Crystal record: SrIrBN (P4/nmm)

The starting structure is a calculated one from the Alexandria database (agm002255402).

We optimised the atoms and lattice with plane-wave r2SCAN in our DFT code, keeping the symmetry. We then ran the hybrid HSE06 (our DFT code) on the result. For comparison we relaxed it with PBEsol (our DFT code) and the machine-learned potential MACE-MPA-0.

Computing times, on virtual CPUs of a shared AMD EPYC server
Method | k-points | One run
r2SCAN (our DFT code) | 11×11×5 | 53 s on 1 CPU
r2SCAN (VASP) | 11×11×5 | not given
PBEsol (our DFT code) | 11×11×5 | 40 s on 1 CPU
r2SCAN+SOC (our DFT code) | 11×11×5 | 91 s on 1 CPU
rMS-RPBEl (VASP) | 11×11×5 | not given
HSE06 (our DFT code) | 10×10×5 | 49 s on 6 CPUs
HSE12 (our DFT code) | 10×10×5 | 52 s on 6 CPUs
MACE-MPA-0 | n/a | under 1 s on 1 CPU
One run is the wall time to compute the 8-atom cell from scratch, at fixed geometry with those k-points, plus any analysis of its bands, orbitals and charges, which differs between methods.

HSE06 tends to make a metal's bands too wide and its moments too large, so a GGA is often nearer to measurement. The density of states is a broadened average over interpolated bands, and can be 20% or more from the value at the Fermi level itself.

The crystal is tetragonal (P4/nmm). Its primitive cell in extended XYZ format, in Å:
8
Lattice="3.7735 0 0 0 3.7735 0 0 0 8.0545" pbc="T T T"
B 1.887 0 6.757
B 0 1.887 1.297
N 1.887 0 5.37
N 0 1.887 2.685
Sr 1.887 0 2.736
Sr 0 1.887 5.319
Ir 0 0 0
Ir 1.887 1.887 0

Formation energy (eV/atom): r2SCAN gives −0.886, PBEsol gives −0.807, MACE-MPA-0 gives −0.806
Volume per atom (Å³): r2SCAN gives 14.34, PBEsol gives 14.06, MACE-MPA-0 gives 14.40
Bulk modulus (GPa): PBEsol gives 149, MACE-MPA-0 gives 109
Density of states at E_F (states/eV per atom): r2SCAN gives 0.38, HSE06 gives 0.27, PBEsol gives 0.43
Shear modulus (GPa): PBEsol gives 67, MACE-MPA-0 gives 44
Debye temperature from elasticity (K): PBEsol gives 377, MACE-MPA-0 gives 308
Highest phonon at Γ (cm⁻¹): PBEsol gives 1231, MACE-MPA-0 gives 1068

It has no band gap in r2SCAN, and the states at the Fermi level are mainly Ir d. It has none in HSE06 or HSE12 either.

At 0 K, PBEsol finds no imaginary vibration at the zone centre, though MACE-MPA-0 finds it unstable, with imaginary vibration in a supercell of 32 atoms (down to 44i cm⁻¹).